Relaxed structures: Sn2Ge3SiN8

One point defect at a time was put into Sn2Ge3SiN8: N vacancy (site 7 of 8); Sn vacancy (site 2 of 2). The perfect cell has 28 atoms. Its lattice was held, and the atoms relaxed.

Sn2Ge3SiN8 (Pm), relaxed in PBE (VASP):
{"group": "Pm", "cell": {"a": 8.214, "b": 3.189, "c": 8.269, "beta": 118.41}, "sites": [["Ge", "1a", 0.1597, 0, 0.755], ["Ge", "1a", 0.2569, 0, 0.4313], ["Ge", "1b", 0.7599, 0.5, 0.598], ["N", "1a", 0.0046, 0, 0.2894], ["N", "1a", 0.2825, 0, 0.007], ["N", "1a", 0.3419, 0, 0.6818], ["N", "1a", 0.6993, 0, 0.6842], ["N", "1b", 0.0189, 0.5, 0.6782], ["N", "1b", 0.3367, 0.5, 0.3779], ["N", "1b", 0.6437, 0.5, 0.943], ["N", "1b", 0.6738, 0.5, 0.3446], ["Si", "1a", 0.5836, 0, 0.8192], ["Sn", "1b", 0.3981, 0.5, 0.1658], ["Sn", "1b", 0.8404, 0.5, 0.2246]]}

A neutral N vacancy (site 7 of 8) in Sn2Ge3SiN8 (Pm), 28-atom cell, spin-polarized, relaxed in PBE (VASP):
27
Lattice="0 -6.3787 0 8.4394 0 0.0319 -4.1924 3.1893 7.0634" pbc="T T T"
N 2.61 -4.784 0.12
N 2.6 -1.595 0.116
Ge 2.709 -3.188 1.162
Ge 2.709 -0.001 1.162
Sn 6.05 -3.182 1.706
Sn 6.05 -0.008 1.706
N 7.223 -4.784 1.935
N 7.246 -1.595 1.958
N 1.287 -3.197 2.431
N 4.132 -3.164 2.357
N 1.287 0.007 2.431
N 4.132 -0.026 2.357
Ge 0.348 -4.784 2.843
Ge 0.373 -1.595 2.884
Sn 3.907 -3.332 4.416
Sn 3.907 0.142 4.416
N -0.102 1.595 4.649
N -0.077 -1.595 4.691
N -2.453 -3.189 4.946
N -2.453 0 4.946
N 3.023 -1.595 5.012
Si -1.69 -1.595 5.41
Si -1.696 1.595 5.404
Ge 1.382 -1.595 5.831
Ge 1.328 1.595 5.811
N 1.313 -3.206 6.779
N 1.313 0.016 6.779
